Relaxed structures: AgCu5Sn2

In AgCu5Sn2, every Ag atom was replaced by Ni, In or Au. Each began in the structure of AgCu5Sn2, and the atoms and the lattice relaxed within its symmetry.

AgCu5Sn2 (Amm2), relaxed in r2SCAN:
{"group": "Amm2", "cell": {"a": 4.314, "b": 5.73, "c": 9.66}, "sites": [["Ag", "2a", 0, 0, 0.8419], ["Cu", "2b", 0.5, 0, 0.1516], ["Cu", "4d", 0, 0.2292, 0.0827], ["Cu", "4e", 0.5, 0.242, 0.9246], ["Sn", "2a", 0, 0, 0.3347], ["Sn", "2b", 0.5, 0, 0.6572]]}

InCu5Sn2 (Amm2), unstable to distortion according to a learned potential, relaxed in r2SCAN:
{"group": "Amm2", "cell": {"a": 4.265, "b": 6.214, "c": 9.754}, "sites": [["Cu", "2b", 0.5, 0, 0.1631], ["Cu", "4d", 0, 0.2067, 0.0819], ["Cu", "4e", 0.5, 0.2107, 0.9329], ["In", "2a", 0, 0, 0.8361], ["Sn", "2a", 0, 0, 0.341], ["Sn", "2b", 0.5, 0, 0.6302]]}

AuCu5Sn2 (Amm2), relaxed in PBEsol:
{"group": "Amm2", "cell": {"a": 4.283, "b": 5.747, "c": 9.574}, "sites": [["Au", "2a", 0, 0, 0.8378], ["Cu", "2b", 0.5, 0, 0.1569], ["Cu", "4d", 0, 0.2237, 0.0821], ["Cu", "4e", 0.5, 0.2377, 0.9256], ["Sn", "2a", 0, 0, 0.3355], ["Sn", "2b", 0.5, 0, 0.6545]]}

AuCu5Sn2 (Amm2), relaxed in r2SCAN:
{"group": "Amm2", "cell": {"a": 4.298, "b": 5.78, "c": 9.662}, "sites": [["Au", "2a", 0, 0, 0.8381], ["Cu", "2b", 0.5, 0, 0.156], ["Cu", "4d", 0, 0.2229, 0.0816], ["Cu", "4e", 0.5, 0.2387, 0.9266], ["Sn", "2a", 0, 0, 0.3346], ["Sn", "2b", 0.5, 0, 0.6549]]}

NiCu5Sn2 (Amm2), held on the lattice of AgCu5Sn2, relaxed in PBEsol:
{"group": "Amm2", "cell": {"a": 4.295, "b": 5.691, "c": 9.582}, "sites": [["Cu", "2b", 0.5, 0, 0.156], ["Cu", "4d", 0, 0.2253, 0.0764], ["Cu", "4e", 0.5, 0.2265, 0.9251], ["Ni", "2a", 0, 0, 0.8354], ["Sn", "2a", 0, 0, 0.3358], ["Sn", "2b", 0.5, 0, 0.6699]]}

NiCu5Sn2 (Amm2), held on the lattice of AgCu5Sn2, relaxed in r2SCAN:
{"group": "Amm2", "cell": {"a": 4.314, "b": 5.73, "c": 9.66}, "sites": [["Cu", "2b", 0.5, 0, 0.1555], ["Cu", "4d", 0, 0.2242, 0.0758], ["Cu", "4e", 0.5, 0.2256, 0.9257], ["Ni", "2a", 0, 0, 0.8353], ["Sn", "2a", 0, 0, 0.3355], ["Sn", "2b", 0.5, 0, 0.6706]]}
